Relaxed structures: Zn2SeTe

One point defect at a time was put into Zn2SeTe: Se vacancy; Te vacancy; Se-on-Te antisite. The perfect cell has 32 atoms. Its lattice was held, and the atoms relaxed.

A neutral Se vacancy in Zn2SeTe (P-4m2), 32-atom cell, relaxed in PBEsol (VASP):
{"group": "C2", "cell": {"a": 16.554, "b": 11.731, "c": 11.68, "beta": 134.88}, "sites": [["Se", "2a", 0, 0.2459, 0], ["Se", "2a", 0, 0.7519, 0], ["Se", "2b", 0, 0.7506, 0.5], ["Se", "4c", 0.2417, 0.4923, 0.2362], ["Se", "4c", 0.2459, 0.5052, 0.7489], ["Te", "4c", 0.0041, 0.9977, 0.7553], ["Te", "4c", 0.0042, 0.5044, 0.7506], ["Te", "4c", 0.2316, 0.2629, 0.9628], ["Te", "4c", 0.2482, 0.2584, 0.5019], ["Zn", "4c", 0.0792, 0.3722, 0.6507], ["Zn", "4c", 0.1135, 0.3759, 0.2312], ["Zn", "4c", 0.1257, 0.8818, 0.2333], ["Zn", "4c", 0.1275, 0.6327, 0.0061], ["Zn", "4c", 0.1279, 0.6292, 0.5087], ["Zn", "4c", 0.1306, 0.8664, 0.7526], ["Zn", "4c", 0.1321, 0.1308, 0.0118], ["Zn", "4c", 0.1579, 0.0915, 0.5169]]}

A neutral Te vacancy in Zn2SeTe (P-4m2), 32-atom cell, relaxed in PBEsol (VASP):
{"group": "Fmm2", "cell": {"a": 16.59, "b": 16.59, "c": 11.68}, "sites": [["Se", "16e", 0.1236, 0.1225, 0.4965], ["Se", "16e", 0.1278, 0.1239, 0.0037], ["Te", "4a", 0, 0, 0.2494], ["Te", "8b", 0.25, 0.25, 0.2513], ["Te", "8c", 0, 0.2435, 0.7441], ["Te", "8d", 0.2292, 0, 0.7397], ["Zn", "8c", 0, 0.1294, 0.3796], ["Zn", "8c", 0, 0.1407, 0.9088], ["Zn", "8d", 0.0752, 0, 0.6206], ["Zn", "8d", 0.1329, 0, 0.126], ["Zn", "16e", 0.1281, 0.2455, 0.612], ["Zn", "16e", 0.248, 0.1202, 0.3791]]}

A neutral Se-on-Te antisite in Zn2SeTe (P-4m2), 32-atom cell, relaxed in PBEsol (VASP):
{"group": "I-42m", "cell": {"a": 11.731, "c": 11.68}, "sites": [["Se", "2b", 0, 0, 0.5], ["Se", "16j", 0, 0.248, 0.2522], ["Te", "2a", 0, 0, 0], ["Te", "4c", 0, 0.5, 0], ["Te", "8i", 0.2484, 0.2484, 0.5001], ["Zn", "8i", 0.1189, 0.1189, 0.627], ["Zn", "8i", 0.1258, 0.1258, 0.1343], ["Zn", "16j", 0.1248, 0.3738, 0.8649]]}
